Relaxed structures: CsBr

Superlattices of CsBr and RbBr were built with (0001) interfaces. Each has n planes of Cs and then n of Rb, and n was varied. Each stands free: its atoms and lattice relaxed, so the two kinds of layer share one in-plane lattice. The two pure crystals are given unstrained, in the same structure.

CsBr (P63/mmc), relaxed in WC (GPAW):
{"group": "P6_3/mmc", "cell": {"a": 4.966, "c": 8.693}, "sites": [["Br", "2a", 0, 0, 0], ["Cs", "2c", "1/3", "2/3", 0.25]]}

CsRbBr2 (P-6m2), 1 + 1 superlattice, relaxed in r2SCAN (our DFT code):
{"group": "P-6m2", "cell": {"a": 4.876, "c": 8.719}, "sites": [["Br", "2i", "2/3", "1/3", 0.2387], ["Cs", "1d", "1/3", "2/3", 0.5], ["Rb", "1a", 0, 0, 0]]}

CsRbBr2 (P-6m2), 1 + 1 superlattice, relaxed in PBEsol (our DFT code):
{"group": "P-6m2", "cell": {"a": 4.82, "c": 8.534}, "sites": [["Br", "2i", "2/3", "1/3", 0.2397], ["Cs", "1d", "1/3", "2/3", 0.5], ["Rb", "1a", 0, 0, 0]]}

CsRbBr2 (P-6m2), 1 + 1 superlattice, relaxed in WC (GPAW):
{"group": "P-6m2", "cell": {"a": 4.841, "c": 8.541}, "sites": [["Br", "2i", "2/3", "1/3", 0.2399], ["Cs", "1d", "1/3", "2/3", 0.5], ["Rb", "1a", 0, 0, 0]]}

CsRbBr2 (P-3m1), 2 + 2 superlattice, relaxed in r2SCAN (our DFT code):
{"group": "P-3m1", "cell": {"a": 4.875, "c": 17.44}, "sites": [["Br", "1a", 0, 0, 0], ["Br", "1b", 0, 0, 0.5], ["Br", "2c", 0, 0, 0.239], ["Cs", "2d", "1/3", "2/3", 0.3696], ["Rb", "2d", "1/3", "2/3", 0.8803]]}

CsRbBr2 (P-3m1), 2 + 2 superlattice, relaxed in PBEsol (our DFT code):
{"group": "P-3m1", "cell": {"a": 4.82, "c": 17.076}, "sites": [["Br", "1a", 0, 0, 0], ["Br", "1b", 0, 0, 0.5], ["Br", "2c", 0, 0, 0.24], ["Cs", "2d", "1/3", "2/3", 0.3701], ["Rb", "2d", "1/3", "2/3", 0.8798]]}

CsRbBr2 (P-3m1), 2 + 2 superlattice, relaxed in WC (GPAW):
{"group": "P-3m1", "cell": {"a": 4.84, "c": 17.089}, "sites": [["Br", "1a", 0, 0, 0], ["Br", "1b", 0, 0, 0.5], ["Br", "2c", 0, 0, 0.2403], ["Cs", "2d", "1/3", "2/3", 0.3702], ["Rb", "2d", "1/3", "2/3", 0.8797]]}

CsRbBr2 (P-6m2), 3 + 3 superlattice, relaxed in r2SCAN (our DFT code):
{"group": "P-6m2", "cell": {"a": 4.875, "c": 26.164}, "sites": [["Br", "2i", "2/3", "1/3", 0.0798], ["Br", "2i", "2/3", "1/3", 0.2391], ["Br", "2i", "2/3", "1/3", 0.4131], ["Cs", "1b", 0, 0, 0.5], ["Cs", "2h", "1/3", "2/3", 0.3262], ["Rb", "1c", "1/3", "2/3", 0], ["Rb", "2g", 0, 0, 0.1596]]}

CsRbBr2 (P-6m2), 3 + 3 superlattice, relaxed in PBEsol (our DFT code):
{"group": "P-6m2", "cell": {"a": 4.82, "c": 25.617}, "sites": [["Br", "2i", "2/3", "1/3", 0.0801], ["Br", "2i", "2/3", "1/3", 0.2401], ["Br", "2i", "2/3", "1/3", 0.4134], ["Cs", "1b", 0, 0, 0.5], ["Cs", "2h", "1/3", "2/3", 0.3269], ["Rb", "1c", "1/3", "2/3", 0], ["Rb", "2g", 0, 0, 0.1603]]}

CsRbBr2 (P-6m2), 3 + 3 superlattice, relaxed in WC (GPAW):
{"group": "P-6m2", "cell": {"a": 4.84, "c": 25.637}, "sites": [["Br", "2i", "2/3", "1/3", 0.0802], ["Br", "2i", "2/3", "1/3", 0.2404], ["Br", "2i", "2/3", "1/3", 0.4135], ["Cs", "1b", 0, 0, 0.5], ["Cs", "2h", "1/3", "2/3", 0.3271], ["Rb", "1c", "1/3", "2/3", 0], ["Rb", "2g", 0, 0, 0.1604]]}

RbBr (P63/mmc), relaxed in r2SCAN (our DFT code):
{"group": "P6_3/mmc", "cell": {"a": 4.754, "c": 8.477}, "sites": [["Br", "2a", 0, 0, 0], ["Rb", "2c", "1/3", "2/3", 0.25]]}

RbBr (P63/mmc), relaxed in PBEsol (our DFT code):
{"group": "P6_3/mmc", "cell": {"a": 4.706, "c": 8.33}, "sites": [["Br", "2a", 0, 0, 0], ["Rb", "2c", "1/3", "2/3", 0.25]]}

RbBr (P63/mmc), relaxed in WC (GPAW):
{"group": "P6_3/mmc", "cell": {"a": 4.726, "c": 8.343}, "sites": [["Br", "2a", 0, 0, 0], ["Rb", "2c", "1/3", "2/3", 0.25]]}
